Crystal record: V3Mo3Al2C4 (P3m1)

V3Mo3Al2C4 was built from Ta3Mo3Al2C4 (P3m1; itself made from Ta3AlC2 by substitution) by replacing Ta by V.

How was it computed?
The geometry is from PBEsol (GPAW, 550 eV cutoff) under symmetry constraints. Values from the machine-learned potential PET-OMat-S follow a separate relaxation.

Computing times, on virtual CPUs of a shared server
Method | k-points | One run
PBEsol (GPAW) | 11×11×2 | 74 s on 8 CPUs
LAK (VASP) | 11×11×2 | not given
PET-OMat-S | n/a | under 1 s on 1 CPU
One run is the wall time to compute the 12-atom cell from scratch, at fixed geometry with those k-points, plus any analysis of its bands, orbitals and charges, which differs between methods.

The density of states is a broadened average over interpolated bands, and can be 20% or more from the value at the Fermi level itself. The formation energy's elemental references include diamond-cubic C.

Where are the atoms?
The crystal is trigonal (P3m1). Its primitive cell in POSCAR format:
V3Mo3Al2C4
1.0
2.966 0 0
-1.483 2.5686 0
0 0 18.2341
C Al Mo V
4 2 3 3
Direct
0.6667 0.3333 0.4255
0.6667 0.3333 0.0775
0.3333 0.6667 0.5709
0.3333 0.6667 0.9323
0 0 0.2513
0 0 0.7451
0.6667 0.3333 0.8655
0 0 0.4982
0 0 0.0059
0.3333 0.6667 0.1317
0.6667 0.3333 0.6272
0.3333 0.6667 0.369

What is known of its stability?
At 0 K, PET-OMat-S finds no imaginary vibration in a supercell of 48 atoms.

What does the calculation predict?
Property | PBEsol | PET-OMat-S
Formation energy (eV/atom) | −0.309 | −0.306
Volume per atom (Å³) | 11.58 | 11.83
Bulk modulus (GPa) | n/a | 197
Density of states within 0.4 eV of E_F (states/eV per atom) | 0.63 | n/a

It has no band gap in PBEsol, and the states at the Fermi level are mainly V d and Mo d.